Relaxed structures: Mg4NbPd5

Films of Mg4NbPd5 were cut with (110) or (101) faces. Each has the bulk's composition, and bare surfaces. Indices refer to the conventional cell of the ordered crystal (P4/mmm). On the tetragonal axes of the simpler crystal in which Mg and Nb aren't told apart, (110) is of the type {110} and (101) is of the type {501}. The in-plane lattice was held at the bulk's, and all atoms relaxed.

Mg4NbPd5 (P4/mmm), relaxed in PBEsol:
{"group": "P4/mmm", "cell": {"a": 2.937, "c": 18.007}, "sites": [["Mg", "2g", 0, 0, 0.2052], ["Mg", "2g", 0, 0, 0.4018], ["Nb", "1a", 0, 0, 0], ["Pd", "1d", 0.5, 0.5, 0.5], ["Pd", "2h", 0.5, 0.5, 0.1047], ["Pd", "2h", 0.5, 0.5, 0.3032]]}

The (110) surface of Mg4NbPd5 (P4/mmm), 8.3 Å film, relaxed in r2SCAN:
40
Lattice="17.6797 0 0 0 4.2178 0 0 0 19.2296" pbc="T T F"
Mg 3.636 2.109 6.241
Mg 7.129 2.109 6.226
Mg 10.551 2.109 6.226
Mg 14.043 2.109 6.241
Pd 5.434 0 6.493
Pd 8.84 0 6.512
Pd 12.246 0 6.493
Pd 1.807 0 6.644
Pd 15.873 0 6.644
Nb 0 2.109 6.914
Mg 3.747 0 8.511
Mg 13.933 0 8.511
Pd 5.417 2.109 8.497
Pd 8.84 2.109 8.508
Pd 12.262 2.109 8.497
Mg 7.128 0 8.551
Mg 10.551 0 8.551
Pd 2.05 2.109 8.582
Pd 15.63 2.109 8.582
Nb 0 0 8.734
Nb 0 2.109 10.495
Pd 2.05 0 10.648
Pd 15.63 0 10.648
Pd 5.417 0 10.733
Pd 8.84 0 10.722
Pd 12.262 0 10.733
Mg 3.747 2.109 10.718
Mg 7.128 2.109 10.679
Mg 10.551 2.109 10.679
Mg 13.933 2.109 10.718
Nb 0 0 12.315
Pd 1.807 2.109 12.585
Pd 15.873 2.109 12.585
Pd 5.434 2.109 12.737
Pd 8.84 2.109 12.718
Pd 12.246 2.109 12.737
Mg 3.636 0 12.989
Mg 7.129 0 13.004
Mg 10.551 0 13.004
Mg 14.043 0 12.989

The (110) surface of Mg4NbPd5 (P4/mmm), 8.3 Å film, relaxed in PBEsol:
40
Lattice="18.0054 0 0 0 4.1536 0 0 0 19.2296" pbc="T T F"
Mg 3.652 2.077 6.254
Mg 7.237 2.077 6.295
Mg 10.768 2.077 6.295
Mg 14.353 2.077 6.254
Pd 1.802 0 6.649
Pd 5.477 0 6.559
Pd 9.003 0 6.603
Pd 12.528 0 6.559
Pd 16.204 0 6.649
Nb 0 2.077 6.877
Mg 3.744 0 8.527
Mg 14.261 0 8.527
Pd 5.458 2.077 8.52
Pd 9.003 2.077 8.545
Pd 12.548 2.077 8.52
Mg 7.224 0 8.572
Mg 10.782 0 8.572
Pd 2.004 2.077 8.589
Pd 16.002 2.077 8.589
Nb 0 0 8.722
Nb 0 2.077 10.507
Pd 2.004 0 10.641
Pd 16.002 0 10.641
Pd 5.458 0 10.709
Pd 9.003 0 10.684
Pd 12.548 0 10.709
Mg 3.744 2.077 10.702
Mg 7.224 2.077 10.658
Mg 10.782 2.077 10.658
Mg 14.261 2.077 10.702
Nb 0 0 12.352
Pd 1.802 2.077 12.581
Pd 9.003 2.077 12.627
Pd 16.204 2.077 12.581
Pd 5.477 2.077 12.67
Pd 12.528 2.077 12.67
Mg 7.237 0 12.935
Mg 10.768 0 12.935
Mg 3.652 0 12.975
Mg 14.353 0 12.975

The (101) surface of Mg4NbPd5 (P4/mmm), 8.7 Å film, relaxed in r2SCAN:
30
Lattice="17.9292 0 0 0 2.9825 0 0 0 21.1263" pbc="T T F"
Mg 10.515 0 6.445
Pd 1.24 1.491 6.468
Mg 14.021 0 6.986
Pd 5.103 1.491 7.047
Pd 8.813 1.491 7.772
Mg 3.049 0 7.885
Nb 17.502 0 7.934
Pd 12.031 1.491 8.048
Mg 6.681 0 8.584
Pd 15.309 1.491 8.749
Mg 10.136 0 9.542
Pd 1.272 1.491 9.482
Pd 4.545 1.491 9.756
Mg 13.285 0 9.966
Nb 17.001 0 10.563
Pd 8.036 1.491 10.563
Mg 2.787 0 11.16
Pd 11.527 1.491 11.371
Mg 5.936 0 11.584
Pd 14.8 1.491 11.644
Pd 0.763 1.491 12.377
Mg 9.391 0 12.542
Pd 4.042 1.491 13.078
Mg 13.023 0 13.241
Nb 16.499 0 13.193
Pd 7.259 1.491 13.354
Mg 2.051 0 14.141
Pd 10.969 1.491 14.079
Mg 5.558 0 14.681
Pd 14.833 1.491 14.658

The (101) surface of Mg4NbPd5 (P4/mmm), 8.7 Å film, relaxed in PBEsol:
30
Lattice="18.2433 0 0 0 2.937 0 0 0 21.1263" pbc="T T F"
Mg 10.726 0 6.536
Pd 1.182 1.469 6.501
Mg 14.225 0 7.084
Pd 5.122 1.469 7.069
Pd 8.998 1.469 7.848
Mg 3.04 0 7.877
Nb 17.735 0 7.933
Pd 12.231 1.469 8.18
Mg 6.809 0 8.539
Pd 15.572 1.469 8.825
Pd 1.212 1.469 9.436
Mg 10.323 0 9.621
Pd 4.614 1.469 9.718
Mg 13.544 0 10.058
Nb 17.299 0 10.563
Pd 8.177 1.469 10.563
Mg 2.81 0 11.068
Pd 11.74 1.469 11.408
Mg 6.031 0 11.506
Pd 15.142 1.469 11.69
Pd 0.782 1.469 12.301
Mg 9.544 0 12.588
Pd 4.123 1.469 12.946
Mg 13.314 0 13.249
Nb 16.863 0 13.193
Pd 7.356 1.469 13.278
Mg 2.129 0 14.042
Pd 11.232 1.469 14.057
Mg 5.628 0 14.59
Pd 15.172 1.469 14.625
